Relaxed structures: In3GaSe4

The amount of Si in In3GaSe4 was varied, by putting it in place of one In atom (site 3 of 3) in cells of 32 and 16 atoms. In each cell the atoms and the lattice relaxed.

Si substituting for In (site 3 of 3) in In3GaSe4 (P3m1), 8.33% Si, relaxed in r2SCAN+D3(BJ) (VASP):
{"group": "P3m1", "cell": {"a": 7.892, "c": 16.675}, "sites": [["Ga", "1c", "2/3", "1/3", 0.8354], ["Ga", "3d", 0.1668, 0.3336, 0.8333], ["In", "1a", 0, 0, 0.3183], ["In", "1c", "2/3", "1/3", 0.6777], ["In", "3d", 0.1666, 0.3332, 0.6766], ["In", "3d", 0.5041, 0.0081, 0.333], ["In", "3d", 0.5073, 0.0147, 0.167], ["Se", "1a", 0, 0, 0.5981], ["Se", "1a", 0, 0, 0.8975], ["Se", "1c", "2/3", "1/3", 0.079], ["Se", "1c", "2/3", "1/3", 0.4164], ["Se", "3d", 0.002, 0.501, 0.8986], ["Se", "3d", 0.153, 0.306, 0.0957], ["Se", "3d", 0.1621, 0.3241, 0.4037], ["Se", "3d", 0.5002, 0.0004, 0.5984], ["Si", "1a", 0, 0, 0.1587]]}

Si substituting for In (site 3 of 3) in In3GaSe4 (P3m1), 8.33% Si, relaxed in rev-vdW-DF2 (VASP):
{"group": "P3m1", "cell": {"a": 7.95, "c": 16.659}, "sites": [["Ga", "1c", "2/3", "1/3", 0.8352], ["Ga", "3d", 0.1669, 0.3338, 0.8339], ["In", "1a", 0, 0, 0.3195], ["In", "1c", "2/3", "1/3", 0.6758], ["In", "3d", 0.1668, 0.3335, 0.6754], ["In", "3d", 0.5031, 0.0061, 0.3352], ["In", "3d", 0.5074, 0.0148, 0.1669], ["Se", "1a", 0, 0, 0.5955], ["Se", "1a", 0, 0, 0.8998], ["Se", "1c", "2/3", "1/3", 0.0766], ["Se", "1c", "2/3", "1/3", 0.4188], ["Se", "3d", 0.0001, 0.5, 0.5951], ["Se", "3d", 0.0016, 0.5008, 0.9012], ["Se", "3d", 0.1535, 0.3069, 0.092], ["Se", "3d", 0.1612, 0.3223, 0.4076], ["Si", "1a", 0, 0, 0.1568]]}

Si substituting for In (site 3 of 3) in In3GaSe4 (P3m1), 16.7% Si, relaxed in r2SCAN+D3(BJ) (VASP):
16
Lattice="3.9461 0 0 -1.973 3.4174 0 0 0 32.9349" pbc="T T T"
Se 0 0 1.752
Si 1.973 1.139 2.61
In 1.973 1.139 5.208
Se 0 0 6.504
Se 1.973 1.139 9.686
In 0 0 10.995
Ga 0 0 13.611
Se 1.973 1.139 14.684
Se 0 0 17.884
In 1.973 1.139 19.192
In 1.973 1.139 21.976
Se 0 0 23.283
Se 1.973 1.139 26.468
In 0 0 27.771
Ga 0 0 30.388
Se 1.973 1.139 31.467

Si substituting for In (site 3 of 3) in In3GaSe4 (P3m1), 16.7% Si, relaxed in rev-vdW-DF2 (VASP):
16
Lattice="3.9789 0 0 -1.9894 3.4458 0 0 0 32.8918" pbc="T T T"
Se 0 0 1.707
Si 1.989 1.149 2.6
In 1.989 1.149 5.228
Se 0 0 6.551
Se 1.989 1.149 9.637
In 0 0 10.97
Ga 0 0 13.608
Se 1.989 1.149 14.709
Se 0 0 17.826
In 1.989 1.149 19.158
In 1.989 1.149 21.961
Se 0 0 23.293
Se 1.989 1.149 26.381
In 0 0 27.707
Ga 0 0 30.346
Se 1.989 1.149 31.454
